Relaxed structures: VW4O12

One point defect at a time was put into VW4O12: O vacancy (2-fold site); W vacancy; V-on-W antisite. The perfect cell has 34 atoms. Its lattice was held, and the atoms relaxed.

VW4O12 (I4/mmm), spin-polarized, relaxed in r2SCAN:
{"group": "I4/mmm", "cell": {"a": 7.528, "c": 7.264}, "sites": [["O", "8h", 0.1989, 0.1989, 0.5], ["O", "16n", 0, 0.243, 0.1853], ["V", "2a", 0, 0, 0], ["W", "8f", 0.25, 0.25, 0.25]]}

VW4O12 (I4/mmm), spin-polarized, relaxed in PBEsol:
{"group": "I4/mmm", "cell": {"a": 7.515, "c": 7.24}, "sites": [["O", "8h", 0.1981, 0.1981, 0.5], ["O", "16n", 0, 0.2429, 0.1847], ["V", "2a", 0, 0, 0], ["W", "8f", 0.25, 0.25, 0.25]]}

A neutral O vacancy (2-fold site) in VW4O12 (I4/mmm), 34-atom cell, spin-polarized, relaxed in r2SCAN:
{"group": "Amm2", "cell": {"a": 7.264, "b": 10.647, "c": 10.647}, "sites": [["O", "2a", 0, 0, 0.6997], ["O", "2b", 0.5, 0, 0.1636], ["O", "2b", 0.5, 0, 0.7983], ["O", "4d", 0, 0.1997, 0.4939], ["O", "4e", 0.5, 0.2018, 0.9961], ["O", "8f", 0.1979, 0.1315, 0.1262], ["O", "8f", 0.2011, 0.1291, 0.8679], ["O", "8f", 0.3168, 0.119, 0.3772], ["O", "8f", 0.3181, 0.1172, 0.6145], ["V", "2a", 0, 0, 0.1174], ["V", "2b", 0.5, 0, 0.5109], ["W", "4c", 0.2493, 0, 0.7509], ["W", "4c", 0.2729, 0, 0.2498], ["W", "8f", 0.2492, 0.2481, 0.9958]]}

A neutral O vacancy (2-fold site) in VW4O12 (I4/mmm), 34-atom cell, spin-polarized, relaxed in PBEsol:
{"group": "Amm2", "cell": {"a": 7.24, "b": 10.628, "c": 10.628}, "sites": [["O", "2a", 0, 0, 0.6987], ["O", "2b", 0.5, 0, 0.1682], ["O", "2b", 0.5, 0, 0.7996], ["O", "4d", 0, 0.1981, 0.4928], ["O", "4e", 0.5, 0.2, 0.9971], ["O", "8f", 0.1937, 0.1307, 0.1259], ["O", "8f", 0.2007, 0.1296, 0.8672], ["O", "8f", 0.3183, 0.1188, 0.3779], ["O", "8f", 0.3191, 0.1173, 0.6144], ["V", "2a", 0, 0, 0.1183], ["V", "2b", 0.5, 0, 0.511], ["W", "4c", 0.2497, 0, 0.7503], ["W", "4c", 0.2696, 0, 0.2499], ["W", "8f", 0.2494, 0.2487, 0.995]]}

A neutral W vacancy in VW4O12 (I4/mmm), 34-atom cell, spin-polarized, relaxed in r2SCAN:
{"group": "C2/m", "cell": {"a": 10.647, "b": 10.647, "c": 7.264, "beta": 90.0}, "sites": [["O", "4i", 0.0435, 0.5, 0.2503], ["O", "4i", 0.0589, 0, 0.7474], ["O", "8j", 0.1224, 0.3708, 0.9586], ["O", "8j", 0.1238, 0.3727, 0.5429], ["O", "8j", 0.1259, 0.1299, 0.4367], ["O", "8j", 0.1275, 0.1213, 0.0748], ["O", "8j", 0.2409, 0.2014, 0.752], ["V", "4i", 0.1014, 0, 0.3002], ["W", "2a", 0, 0, 0], ["W", "2b", 0, 0.5, 0], ["W", "2d", 0, 0.5, 0.5], ["W", "4e", 0.25, 0.25, 0], ["W", "4f", 0.25, 0.25, 0.5]]}

A neutral W vacancy in VW4O12 (I4/mmm), 34-atom cell, spin-polarized, relaxed in PBEsol (doubtful):
{"group": "C2/m", "cell": {"a": 10.628, "b": 10.628, "c": 7.24, "beta": 90.0}, "sites": [["O", "4i", 0.0455, 0.5, 0.2503], ["O", "4i", 0.0598, 0, 0.7469], ["O", "8j", 0.1221, 0.3705, 0.957], ["O", "8j", 0.1237, 0.3725, 0.5446], ["O", "8j", 0.1252, 0.1298, 0.4366], ["O", "8j", 0.1278, 0.1209, 0.076], ["O", "8j", 0.2415, 0.2001, 0.7518], ["V", "4i", 0.1009, 0, 0.3004], ["W", "2a", 0, 0, 0], ["W", "2b", 0, 0.5, 0], ["W", "2d", 0, 0.5, 0.5], ["W", "4e", 0.25, 0.25, 0], ["W", "4f", 0.25, 0.25, 0.5]]}

A neutral V-on-W antisite in VW4O12 (I4/mmm), 34-atom cell, spin-polarized, relaxed in r2SCAN:
{"group": "C2/m", "cell": {"a": 10.647, "b": 10.647, "c": 7.264, "beta": 90.0}, "sites": [["O", "4i", 0.0463, 0, 0.7515], ["O", "4i", 0.0504, 0.5, 0.2508], ["O", "8j", 0.126, 0.3761, 0.9404], ["O", "8j", 0.1278, 0.3782, 0.5647], ["O", "8j", 0.1301, 0.1215, 0.0656], ["O", "8j", 0.1348, 0.1186, 0.433], ["O", "8j", 0.2484, 0.199, 0.7502], ["V", "2c", 0, 0, 0.5], ["V", "4i", 0.2393, 0, 0.2688], ["W", "2a", 0, 0, 0], ["W", "2b", 0, 0.5, 0], ["W", "2d", 0, 0.5, 0.5], ["W", "4e", 0.25, 0.25, 0], ["W", "4f", 0.25, 0.25, 0.5]]}

A neutral V-on-W antisite in VW4O12 (I4/mmm), 34-atom cell, spin-polarized, relaxed in PBEsol:
{"group": "C2/m", "cell": {"a": 10.628, "b": 10.628, "c": 7.24, "beta": 90.0}, "sites": [["O", "4i", 0.0464, 0, 0.7492], ["O", "4i", 0.0515, 0.5, 0.2509], ["O", "8j", 0.1257, 0.3757, 0.9397], ["O", "8j", 0.1285, 0.3784, 0.5656], ["O", "8j", 0.13, 0.1211, 0.0668], ["O", "8j", 0.1315, 0.118, 0.4352], ["O", "8j", 0.2493, 0.1983, 0.7499], ["V", "2c", 0, 0, 0.5], ["V", "4i", 0.2377, 0, 0.2724], ["W", "2a", 0, 0, 0], ["W", "2b", 0, 0.5, 0], ["W", "2d", 0, 0.5, 0.5], ["W", "4e", 0.25, 0.25, 0], ["W", "4f", 0.25, 0.25, 0.5]]}
